Relaxed structures: Ta3WMo2

The amount of Ag in Ta3WMo2 was varied, by putting it in place of one Mo atom (14-fold site) in cells of 24 and 12 atoms. In each cell the atoms and the lattice relaxed.

Ag substituting for Mo (14-fold site) in Ta3WMo2 (Amm2), 12.5% Ag, relaxed in r2SCAN:
24
Lattice="3.2192 -2.3103 6.7769 -3.2192 2.3103 6.7769 -6.4379 -4.62 0" pbc="T T T"
Ta -4.828 -4.62 2.257
Ta -3.225 -2.315 2.313
Ta -1.623 0.006 2.298
Mo -3.25 -4.593 4.515
Mo -3.25 -0.024 4.51
Mo 0.032 -0.027 4.515
Mo -4.863 -2.307 4.558
Mo -1.609 -2.31 4.565
Ta -1.595 -4.652 6.699
Ta -4.828 -4.62 6.742
W -3.216 -2.313 6.723
W -0.003 -2.307 6.723
Ta -4.829 0 6.743
Ta -1.624 0.031 6.699
W -6.39 -2.316 6.79
W 3.171 -2.305 6.79
Ta -3.187 -4.629 9.039
Ta -1.609 -2.31 9.025
Ta -0.032 0.009 9.039
Ta -4.815 -2.316 9.075
Ta -3.214 0.005 9.09
Ag -4.828 -4.62 11.315
Mo -3.188 -2.286 11.287
Mo -1.575 -0.003 11.335

Ag substituting for Mo (14-fold site) in Ta3WMo2 (Amm2), 12.5% Ag, relaxed in PBEsol:
24
Lattice="3.2013 -2.2915 6.743 -3.2013 2.2915 6.743 -6.4014 -4.5812 0" pbc="T T T"
Ta -4.801 -4.581 2.245
Ta -3.205 -2.296 2.298
Ta -1.613 0.009 2.289
Mo -3.233 -4.55 4.493
Mo -4.83 -2.288 4.533
Mo -1.6 -2.291 4.538
Mo -3.234 -0.026 4.489
Mo 0.032 -0.031 4.493
Ta -4.801 -4.581 6.711
Ta -1.586 -4.612 6.665
W -3.199 -2.294 6.693
W -0.001 -2.287 6.693
Ta -4.802 0.001 6.711
Ta -1.615 0.031 6.665
W -6.355 -2.296 6.755
W 3.154 -2.286 6.755
Ta -3.168 -4.591 8.993
Ta -4.789 -2.299 9.032
Ta -1.6 -2.291 8.981
Ta -3.196 0.006 9.041
Ta -0.033 0.009 8.993
Mo -3.168 -2.264 11.232
Ag -4.801 -4.581 11.257
Mo -1.571 -0.002 11.276

Ag substituting for Mo (14-fold site) in Ta3WMo2 (Amm2), 25% Ag, relaxed in r2SCAN:
12
Lattice="-3.2477 4.5953 0.0052 3.2477 4.5953 0.0052 0 -2.3053 -6.7809" pbc="T T T"
Ta 0.056 -0.001 -4.5
Ta -1.624 2.276 -4.475
Ta 1.624 2.309 -4.501
Ta -0.056 4.594 -4.495
Mo -0.003 2.297 -2.261
Mo 0.003 6.893 -2.255
Mo -1.624 4.589 -2.207
Ag 1.624 4.596 -2.237
Ta 1.624 2.331 -0.088
W -3.187 4.59 0.001
W -0.061 4.59 0.001
Ta 1.624 6.858 -0.044

Ag substituting for Mo (14-fold site) in Ta3WMo2 (Amm2), 25% Ag, relaxed in PBEsol:
12
Lattice="-3.2344 4.5563 0.0058 3.2344 4.5563 0.0058 0 -2.2867 -6.7364" pbc="T T T"
Ta 0.055 -0.002 -4.473
Ta 1.617 2.291 -4.469
Ta -0.055 4.554 -4.468
Ta -1.617 2.253 -4.441
Mo -0.003 2.278 -2.245
Mo -1.617 4.55 -2.196
Ag 1.617 4.557 -2.221
Mo 0.003 6.834 -2.239
Ta 1.617 2.312 -0.088
W -3.173 4.551 0.004
W -0.062 4.551 0.004
Ta 1.617 6.799 -0.044
